Relaxed structures: Sr2ZrNbO6

Hydrostatic pressure was applied to Sr2ZrNbO6. The atoms and the lattice relaxed at each pressure.

Sr2ZrNbO6 (P4/mmm), at 1.5 GPa, relaxed in PBE:
{"group": "P4/mmm", "cell": {"a": 4.104, "c": 8.216}, "sites": [["Nb", "1a", 0, 0, 0], ["O", "2e", 0, 0.5, 0.5], ["O", "2f", 0, 0.5, 0], ["O", "2g", 0, 0, 0.2447], ["Sr", "2h", 0.5, 0.5, 0.2472], ["Zr", "1b", 0, 0, 0.5]]}

Sr2ZrNbO6 (P4/mmm), at 3 GPa, relaxed in PBE:
{"group": "P4/mmm", "cell": {"a": 4.092, "c": 8.192}, "sites": [["Nb", "1a", 0, 0, 0], ["O", "2e", 0, 0.5, 0.5], ["O", "2f", 0, 0.5, 0], ["O", "2g", 0, 0, 0.2448], ["Sr", "2h", 0.5, 0.5, 0.2473], ["Zr", "1b", 0, 0, 0.5]]}

Sr2ZrNbO6 (P4/mmm), at 4.5 GPa, relaxed in PBE:
{"group": "P4/mmm", "cell": {"a": 4.081, "c": 8.168}, "sites": [["Nb", "1a", 0, 0, 0], ["O", "2e", 0, 0.5, 0.5], ["O", "2f", 0, 0.5, 0], ["O", "2g", 0, 0, 0.2449], ["Sr", "2h", 0.5, 0.5, 0.2475], ["Zr", "1b", 0, 0, 0.5]]}

Sr2ZrNbO6 (P4/mmm), at 6 GPa, relaxed in PBE:
{"group": "P4/mmm", "cell": {"a": 4.07, "c": 8.146}, "sites": [["Nb", "1a", 0, 0, 0], ["O", "2e", 0, 0.5, 0.5], ["O", "2f", 0, 0.5, 0], ["O", "2g", 0, 0, 0.2449], ["Sr", "2h", 0.5, 0.5, 0.2476], ["Zr", "1b", 0, 0, 0.5]]}
